Relaxed structures: In5N2As3

Films of In5N2As3 with (11-20) faces were cut to different thicknesses. Each has the bulk's composition, and bare surfaces. Indices refer to the conventional cell of the ordered crystal (R3m). The in-plane lattice was held at the bulk's, and all atoms relaxed.

The (11-20) surface of In5N2As3 (R3m), 4.0 Å film, relaxed in PBEsol:
20
Lattice="16.8144 -0.0012 0 -0.9326 6.7969 0 0 0 14.9802" pbc="T T F"
As 6.557 1.636 5.933
As -0.3 3.24 6.01
As 9.6 4.812 6.006
In 8.761 2.54 7.049
N 13.563 0.636 7.101
N 2.737 5.825 7.108
In 1.934 3.913 7.204
In 11.833 5.52 7.194
In 15.559 1.174 7.285
In 4.727 6.383 7.302
In 5.193 2.984 7.678
In 15.093 4.573 7.695
In 2.401 0.514 7.777
In 12.3 2.121 7.786
N 3.204 2.426 7.873
N 13.096 4.035 7.879
In 8.295 5.939 7.931
As 10.066 1.413 8.974
As 6.091 5.034 9.048
As -0.766 6.638 8.97

The (11-20) surface of In5N2As3 (R3m), 5.9 Å film, relaxed in PBEsol:
30
Lattice="16.8144 -0.0012 0 -0.9326 6.7969 0 0 0 16.9604" pbc="T T F"
As 6.118 2.108 6.027
As 9.662 4.908 6.03
As -0.484 3.521 6.062
In 8.647 2.571 6.634
In 15.524 1.147 6.698
In 4.619 6.468 6.707
N 13.534 0.554 6.811
N 2.63 5.88 6.812
In 2 3.878 6.948
In 12.101 5.308 6.941
In 2.749 0.273 8.48
As 10.061 1.353 8.48
In 12.712 1.733 8.48
N 2.993 2.549 8.48
In 5.198 2.776 8.48
N 13.081 3.983 8.48
In 15.287 4.193 8.48
As 6.131 5.237 8.48
In 8.773 5.557 8.48
As -0.772 6.693 8.48
In 2 3.878 10.012
In 12.101 5.308 10.019
N 13.534 0.554 10.15
N 2.63 5.88 10.148
In 15.524 1.147 10.262
In 8.647 2.571 10.326
In 4.619 6.468 10.254
As 6.118 2.108 10.933
As -0.484 3.521 10.898
As 9.662 4.908 10.93

The (11-20) surface of In5N2As3 (R3m), 7.9 Å film, relaxed in PBEsol:
40
Lattice="16.8144 -0.0012 0 -0.9326 6.7969 0 0 0 18.9407" pbc="T T F"
As 6.184 2.044 5.851
As 9.637 4.929 5.935
As -0.468 3.499 5.956
In 8.66 2.606 6.653
In 15.575 1.19 6.84
In 4.564 6.522 6.802
N 13.606 0.531 7.04
N 2.597 5.872 7.045
In 11.962 5.337 7.126
In 1.881 3.882 7.154
In 5.18 2.846 8.196
In 15.174 4.298 8.229
In 8.565 5.667 8.245
As 10.103 1.392 8.454
In 12.745 1.781 8.527
N 3.029 2.581 8.486
N 13.021 4.035 8.509
In 2.75 0.328 8.571
As 5.981 5.289 8.564
As -0.801 6.727 8.614
As -0.335 3.329 10.327
N 13.488 0.636 10.432
As 6.447 1.89 10.377
In 2.283 3.726 10.37
In 12.278 5.179 10.413
As 9.636 4.791 10.486
N 2.563 5.979 10.455
In 15.64 0.9 10.711
In 9.031 2.268 10.695
In 4.714 6.244 10.744
In 2.348 0.484 11.787
In 12.429 1.939 11.815
N 3.064 2.473 11.895
N 13.139 3.929 11.9
In 5.031 3.124 12.138
In 15.109 4.588 12.1
In 8.193 6.005 12.288
As -0.002 0.101 12.984
As 10.103 1.531 13.005
As 5.718 5.443 13.089
